Computed properties of CoNiCu4 (R-3m)

The starting structure is that of NiSi2 (Fm-3m), with Si replaced by Cu and half of the Ni replaced by Co in one ordered arrangement.

Method
The geometry is from PBEsol (VASP, 500 eV cutoff) under symmetry constraints. Single-point runs followed with r2SCAN (VASP). Values from the machine-learned potential MACE-MPA-0 follow a separate relaxation.

Computing times, on virtual CPUs of a shared server
Method | k-points | One run
PBEsol (VASP) | 10×10×10 | 3.5 min on 8 CPUs
r2SCAN (VASP) | 10×10×10 | 8.9 min on 12 CPUs
MACE-MPA-0 | n/a | under 1 s on 1 CPU
One run is the wall time to compute the 6-atom cell from scratch, at fixed geometry with those k-points, plus any analysis of its bands, orbitals and charges, which differs between methods.

The density of states is a broadened average over interpolated bands, and can be 20% or more from the value at the Fermi level itself. The spins were started parallel, and another order may lie lower.

Properties
Method | Formation energy (eV/atom) | Spin moment per atom (μB) | Volume per atom (Å³) | Density of states at E_F (states/eV per atom)
PBEsol | 0.617 | 0.25 | 13.17 | 1.18
MACE-MPA-0 | 0.575 | n/a | 14.31 | n/a
r2SCAN | n/a | 0.35 | n/a | 0.48

It has no band gap in PBEsol, and the states at the Fermi level are mainly Co d and Cu d. The force field EAM has no result, as it relaxes the crystal to another structure.

Stability
At 0 K, MACE-MPA-0 finds it unstable against strain. In PBEsol it is unstable against its elements.

Structure
data_CoNiCu4
_symmetry_space_group_name_H-M 'R-3m'
_symmetry_Int_Tables_number 166
_cell_length_a 3.825
_cell_length_b 3.825
_cell_length_c 18.714
_cell_angle_alpha 90
_cell_angle_beta 90
_cell_angle_gamma 120
loop_
_atom_site_label
_atom_site_fract_x
_atom_site_fract_y
_atom_site_fract_z
Co1 0 0 0
Ni1 0 0 0.5
Cu1 0 0 0.3751
Cu2 0 0 0.1254